Tetragonal Ba4SrCa3Bi4 from first principles

Ba4SrCa3Bi4 was built from BaCaSb (P4/nmm) by replacing Sb by Bi, then replacing 25% of the Ca by Sr in an ordered pattern.

How was it computed?
We optimised the atoms and lattice with plane-wave r2SCAN, keeping the symmetry. For comparison we relaxed it with PBEsol and the machine-learned potential PET-OMat-S.

Computing times, on virtual CPUs of a shared AMD EPYC server
Method | k-points | One run
r2SCAN | 4×4×4 | 85 s on 1 CPU
PBEsol | 4×4×4 | 58 s on 1 CPU
HSE06 | 4×4×4 | 86 s on 6 CPUs
PET-OMat-S | n/a | under 1 s on 1 CPU
One run is the wall time to compute the 12-atom cell from scratch, at fixed geometry with those k-points, plus any analysis of its bands, orbitals and charges, which differs between methods.

The density of states is a broadened average over interpolated bands, and can be 20% or more from the value at the Fermi level itself.

Where are the atoms?
The crystal is tetragonal (I-42m). Its primitive cell in POSCAR format:
Ba4SrCa3Bi4
1.0
-5.1022 5.1022 0
-5.1022 -5.1022 0
5.1022 0 9.3075
Sr Ca Bi Ba
1 3 4 4
Direct
0 0 0
0.5 0.5 0
0 0.5 0
0.5 0 0
0.1324 0.1324 0.7567
0.6243 0.6243 0.7567
0.3757 0.8676 0.2433
0.8676 0.3757 0.2433
0.926 0.926 0.3548
0.4288 0.4288 0.3548
0.5712 0.074 0.6452
0.074 0.5712 0.6452

What is known of its stability?
At 0 K, PBEsol finds no imaginary vibration at the zone centre, though the hybrid HSE06 in a DFT program finds a vibration that is very soft or unstable. Its r2SCAN energy of mixing from BaCaBi and BaSrBi in the P4/nmm structure is +6 meV/atom.

What does the calculation predict?
Property | r2SCAN | PBEsol | PET-OMat-S
Formation energy (eV/atom) | −0.886 | −0.762 | −0.735
Volume per atom (Å³) | 40.38 | 38.49 | 41.12
Bulk modulus (GPa) | 25 | 26 | 22
Density of states within 0.4 eV of E_F (states/eV per atom) | 1.12 | 1.18 | n/a
Shear modulus (GPa) | 13 | 9 | 12

It has no band gap in r2SCAN. It has none in HSE06 either.